Ca2Ti2O5 (Pmmm)

This crystal was built from Ba2Ti2O5 (Pmmm) by replacing Ba by Ca.

VASP relaxed the cell in r2SCAN, with PBE PAW potentials (O, Ca_sv, Ti_sv), a 520 eV cutoff, Gaussian smearing of 0.1 eV. A copy was also relaxed with the machine-learned potential MACE-MPA-0.

Computing times, on virtual CPUs of a shared Intel Xeon server
Method | k-points | One run
r2SCAN (VASP) | 8×8×4 | not given
MACE-MPA-0 | n/a | under 1 s on 1 CPU
PBEsol+DMFT (w2dynamics) | 10×10×4 | 22 min on 8 CPUs
One run is the wall time to compute the 9-atom cell from scratch, at fixed geometry with those k-points, plus any analysis of its bands, orbitals and charges, which differs between methods. DMFT's k-points and times are for primitive cells, which can have fewer atoms, and one run covers its bands and all the iterations of its loop.

A machine-learned potential finds that this structure, once disturbed, distorts and gains at least 35 meV per atom. The density of states is a broadened average over interpolated bands, and can be 20% or more from the value at the Fermi level itself.

data_Ca2Ti2O5
_symmetry_space_group_name_H-M 'Pmmm'
_symmetry_Int_Tables_number 47
_cell_length_a 3.753
_cell_length_b 3.894
_cell_length_c 7.77
_cell_angle_alpha 90
_cell_angle_beta 90
_cell_angle_gamma 90
loop_
_atom_site_label
_atom_site_fract_x
_atom_site_fract_y
_atom_site_fract_z
O1 0 0.5 0
O2 0.5 0 0
O3 0.5 0 0.5
O4 0.5 0.5 0.254
Ti1 0.5 0.5 0
Ti2 0.5 0.5 0.5
Ca1 0 0 0.2364

Formation energy (eV/atom): r2SCAN gives −3.188, MACE-MPA-0 gives −3.004
Volume per atom (Å³): r2SCAN gives 12.62, MACE-MPA-0 gives 12.92
Density of states at E_F (states/eV per atom): r2SCAN gives 0.33

It has no band gap in r2SCAN, and the states at the Fermi level are mainly Ti d. The hybrid HSE06 in the program VASP has no result, as it failed a test of convergence. Dynamical mean-field theory (PBEsol+DMFT in w2dynamics; U = 4.6 eV and J = 0.57 eV on Ti d; a static U of 8 eV on O p) describes the paramagnet at 600 K. Such results depend on U and J, and some true Mott insulators stay metals. The paramagnet is a Fermi liquid. It has a mass enhancement of 1.4 and no large unscreened d moment.

At 0 K, MACE-MPA-0 finds it unstable, with imaginary vibration at the zone centre (down to 86i cm⁻¹).